KLi2VO4 (I-42m)

KLi2VO4 was modelled from KAg2VO4 (I-42m) by replacing Ag by Li.

The geometry is from HSE06 (our DFT code, 420 eV cutoff) under symmetry constraints. Values from r2SCAN (our DFT code) and the machine-learned potential SevenNet-l3i5 follow a separate relaxation.

Computing times, on virtual CPUs of a shared AMD EPYC server
Method | k-points | One run
HSE06 (our DFT code) | 6×6×6 | 70 s on 2 CPUs
r2SCAN (our DFT code) | 6×6×6 | 29 s on 1 CPU
r2SCAN+rVV10 (our DFT code) | 6×6×6 | 16 s on 1 CPU
r2SCAN0 (VASP) | 3×3×3 | not given
SevenNet-l3i5 | n/a | under 1 s on 1 CPU
One run is the wall time to compute the 8-atom cell from scratch, at fixed geometry with those k-points, plus any analysis of its bands, orbitals and charges, which differs between methods. Semilocal runs correct the energies, forces and stresses of r2SCAN0 (VASP) for a coarse k-mesh, and a single run's time leaves them out.

The crystal is tetragonal (I-42m). Its primitive cell in extended XYZ format, in Å:
8
Lattice="-2.6494 2.6494 3.58 2.6494 -2.6494 3.58 2.6494 2.6494 -3.58" pbc="T T T"
O 0.971 0.971 2.571
O 0.971 -0.971 4.589
O 1.679 1.679 -1.009
O -0.971 0.971 4.589
K 0 0 0
V 0 0 3.58
Li 0 2.649 1.79
Li 2.649 0 1.79

K has 4 O at 2.58 Å; Li has 4 O at 2.09 Å; V has 4 O at 1.70 Å.

Property | Method and value
Band gap (eV) | HSE06 gives 5.61, r2SCAN gives 4.20
Formation energy (eV/atom) | HSE06 gives −2.334, r2SCAN gives −2.455
Volume per atom (Å³) | HSE06 gives 12.56, r2SCAN gives 12.43, SevenNet-l3i5 gives 13.20
Bulk modulus (GPa) | SevenNet-l3i5 gives 51
Harmonic-mean electron mass (m_e) | r2SCAN gives 4.320
Shear modulus (GPa) | SevenNet-l3i5 gives 27

In HSE06 the gap is nearly direct. SOGGA11 in the program VASP disagrees on the harmonic-mean electron mass, giving 8.075 m_e.

At 0 K, HSE06 finds no imaginary vibration at the zone centre, though SOGGA11 in the program VASP finds it unstable, with imaginary vibration at the zone centre (down to 58i cm⁻¹).